Crystal record: NaLi2Lu3Rh3Sb3 (Imm2)

This crystal was derived from LiScRhSb (F-43m) by replacing Sc by Lu, then replacing 33.3% of the Li by Na in an ordered pattern.

r2SCAN: meta-GGA DFT (our DFT code), gave the structure
HSE06: hybrid DFT (VASP), at the r2SCAN geometry
PBEsol: plane-wave DFT (our DFT code), relaxed for itself

Computing times, on virtual CPUs of a shared AMD EPYC server
Method | k-points | One run
r2SCAN (our DFT code) | 5×5×5 | 2.1 min on 1 CPU
PBEsol (our DFT code) | 5×5×5 | 69 s on 1 CPU
SCAN (VASP) | 5×5×5 | not given
TASK (VASP) | 5×5×5 | not given
HSE06 (VASP) | 3×3×3 | not given
PBE0+SOC (our DFT code) | 4×4×4 | 7.1 min on 16 CPUs
PBEsol+DMFT (w2dynamics) | 8×8×8 | not given
One run is the wall time to compute the 12-atom cell from scratch, at fixed geometry with those k-points, plus any analysis of its bands, orbitals and charges, which differs between methods. Semilocal runs correct the energies, forces and stresses of PBE0+SOC (our DFT code) for a coarse k-mesh, and a single run's time leaves them out. DMFT's k-points and times are for primitive cells, which can have fewer atoms, and one run covers its bands and all the iterations of its loop.

Spin-orbit coupling is left out of the properties listed below, though the crystal holds Sb.

The crystal is orthorhombic (Imm2). Its primitive cell in POSCAR format:
NaLi2Lu3Rh3Sb3
1.0
0 -3.2949 3.2949
-6.6053 0 0
3.3026 -6.5884 -3.2934
Na Li Lu Rh Sb
1 2 3 3 3
Direct
0 0.9999 0
0.3328 0.6672 0.3345
0.6672 0.3327 0.6655
0.5 0.7452 0
0.8315 0.4208 0.337
0.1685 0.0838 0.663
0.3325 0.1668 0.3349
0.6675 0.8319 0.6651
0 0.5007 0
0.1695 0.5766 0.6611
0.5 0.2589 0
0.8305 0.9155 0.3389

Property | r2SCAN | HSE06 | PBEsol
Band gap (eV) | 0.69 | 0.81 | 0.51
Formation energy (eV/atom) | −0.814 | n/a | −0.739
Volume per atom (Å³) | 17.92 | n/a | 17.54
Bulk modulus (GPa) | 105 | n/a | 107

In r2SCAN the gap is indirect; the valence edge is mainly Lu d. PBE0 typically makes a semiconductor's gap 0.5 eV too wide. The hybrid PBE0+SOC in our DFT code disagrees on the band gap, giving 1.43 eV. Dynamical mean-field theory (PBEsol+DMFT in w2dynamics; U = 4.5 eV and J = 0.67 eV on Rh d; a static U of 2 eV on Sb p; no 4f states) describes the paramagnet at 600 K. Such results depend on U and J, and a gap is typically 0.6 eV off. The paramagnet is an insulator, whose states are 27% Rh d just below the gap and 28% just above. It has a gap of about 0.4 eV and no large unscreened d moment.

At 0 K, PBEsol finds no imaginary vibration at the zone centre. Its r2SCAN energy of mixing from LiLuRhSb and NaLuRhSb in the F-43m structure is +5 meV/atom.